Relaxed structures: AgGaSe2

The amount of Cd in AgGaSe2 was varied, by putting it in place of one Ag atom in cells of 32 and 16 atoms. In each cell the atoms and the lattice relaxed.

Cd substituting for Ag in AgGaSe2 (I-42d), 12.5% Cd, relaxed in PBE (GPAW):
{"group": "I-4", "cell": {"a": 8.57, "c": 22.914}, "sites": [["Ag", "2b", 0, 0, 0.5], ["Ag", "2c", 0, 0.5, 0.25], ["Ag", "2d", 0, 0.5, 0.75], ["Ag", "8g", 0.2486, 0.2497, 0.3751], ["Cd", "2a", 0, 0, 0], ["Ga", "4e", 0, 0, 0.2504], ["Ga", "4f", 0, 0.5, 0.0026], ["Ga", "8g", 0.2465, 0.7482, 0.3728], ["Se", "8g", 0.0111, 0.2364, 0.1881], ["Se", "8g", 0.013, 0.2369, 0.6877], ["Se", "8g", 0.0142, 0.7382, 0.4369], ["Se", "8g", 0.015, 0.7339, 0.9365]]}

Cd substituting for Ag in AgGaSe2 (I-42d), 25% Cd, relaxed in PBE (GPAW):
16
Lattice="-3.0199 3.0172 5.8105 3.0199 -3.0172 5.8105 6.0834 6.0779 0" pbc="T T T"
Ga 3.042 3.039 0.059
Ga 3.013 0.061 2.907
Ag 0.03 3.023 2.887
Ag 6.053 3.055 2.887
Ga 3.07 6.017 2.907
Se 1.522 1.394 4.367
Se 4.561 4.684 4.367
Ga 0 0 5.75
Ag 3.042 3.039 5.799
Se -1.344 1.499 7.286
Se 4.687 1.545 7.276
Se 1.396 4.533 7.276
Se 7.428 4.578 7.286
Se 1.535 1.69 10.155
Se 4.549 4.388 10.155
Cd 0 0 11.604
